Relaxed structures: HfGe2SiO8

In HfGe2SiO8, one Ge atom in 4 was replaced by Sn or Sb. All runs used one cell of 24 atoms, in which the atoms and the lattice relaxed.

Sn substituting for Ge in HfGe2SiO8 (C2/m), 1 in 4, relaxed in r2SCAN:
24
Lattice="-0.0016 5.9753 0.0044 4.381 -2.9922 -4.4797 -4.4805 2.9855 -4.5756" pbc="T T T"
O -0.897 1.687 -8.239
O 1.24 -0.004 -7.482
O -1.338 5.857 -6.094
O 2.965 -0.005 -5.768
O -1.433 3.069 -5.77
O 0.758 1.67 -5.443
O 0.841 4.296 -5.36
Hf -0.05 -0.003 -4.528
Si -0.051 2.984 -4.525
O -0.942 1.672 -3.691
O 3.521 1.298 -3.598
O -0.859 4.299 -3.608
O 1.332 2.899 -3.281
O -3.066 5.973 -3.283
O 1.236 0.111 -2.957
Ge -2.24 1.493 -2.288
Ge -2.241 4.48 -2.286
Sn 2.191 -1.496 -2.24
Ge 2.19 1.492 -2.238
O -1.341 5.973 -1.569
O 0.859 1.685 -0.877
O 0.796 4.282 -0.812
Hf 0 0 0
Si -0.001 2.988 0.002

Sn substituting for Ge in HfGe2SiO8 (C2/m), 1 in 4, relaxed in PBEsol:
24
Lattice="-0.001 5.9909 0.0054 4.389 -3.0002 -4.49 -4.4849 2.9921 -4.5816" pbc="T T T"
O -0.892 1.685 -8.254
O -0.953 4.297 -8.191
O 1.24 -0.005 -7.498
O -1.33 5.872 -6.104
O 2.969 -0.005 -5.774
O -1.437 3.076 -5.775
O 0.757 1.671 -5.451
O 0.841 4.31 -5.366
Hf -0.048 -0.004 -4.536
Si -0.048 2.991 -4.533
O -0.938 1.673 -3.7
O -0.854 4.312 -3.615
O 1.34 2.907 -3.292
O -3.066 5.988 -3.293
O 1.233 0.111 -2.962
Ge -2.242 1.496 -2.291
Ge -2.243 4.491 -2.288
Sn 2.194 -1.5 -2.245
Ge 2.194 1.495 -2.242
O -1.337 5.988 -1.568
O 0.856 1.686 -0.876
O 0.795 4.298 -0.813
Hf 0 0 0
Si -0.001 2.995 0.003

Sb substituting for Ge in HfGe2SiO8 (C2/m), 1 in 4, relaxed in r2SCAN:
24
Lattice="-0.001 6.0206 0.0071 4.4057 -3.0164 -4.5085 -4.4862 3.0057 -4.5833" pbc="T T T"
O 1.263 -0.007 -7.516
O -1.316 5.869 -6.119
O 2.991 -0.007 -5.801
O -1.419 3.125 -5.783
O 0.76 1.678 -5.474
O -3.62 4.707 -5.461
O 0.868 4.328 -5.365
O -3.699 7.324 -5.38
Hf -0.04 -0.005 -4.546
Si -0.041 3.005 -4.542
O 3.618 -1.314 -3.705
O -0.95 1.681 -3.72
O 3.539 1.303 -3.623
O -0.841 4.332 -3.61
O 1.338 2.884 -3.302
O -3.072 6.017 -3.284
O 1.234 0.141 -2.966
Sb 2.203 -1.508 -2.254
Ge -2.243 1.503 -2.292
Ge 2.202 1.502 -2.251
Ge -2.244 4.513 -2.288
O -1.344 6.016 -1.569
Hf 0 0 0
Si -0.001 3.01 0.004

Sb substituting for Ge in HfGe2SiO8 (C2/m), 1 in 4, relaxed in PBEsol:
24
Lattice="-0.001 6.0353 0.0071 4.4139 -3.0237 -4.5182 -4.491 3.013 -4.5896" pbc="T T T"
O 1.263 -0.006 -7.532
O -1.308 5.886 -6.13
O 2.996 -0.007 -5.807
O -1.423 3.129 -5.789
O 0.759 1.679 -5.481
O -3.628 4.715 -5.466
O 0.867 4.343 -5.372
O -3.704 7.347 -5.388
Hf -0.039 -0.005 -4.554
Si -0.039 3.012 -4.55
O 3.626 -1.322 -3.713
O -0.945 1.682 -3.729
O 3.55 1.31 -3.635
O -0.837 4.346 -3.62
O 1.345 2.895 -3.312
O -3.074 6.032 -3.294
O 1.23 0.138 -2.971
Sb 2.207 -1.512 -2.259
Ge -2.245 1.507 -2.295
Ge 2.206 1.506 -2.256
Ge -2.246 4.524 -2.291
O -1.341 6.031 -1.569
Hf 0 0 0
Si -0.001 3.018 0.004
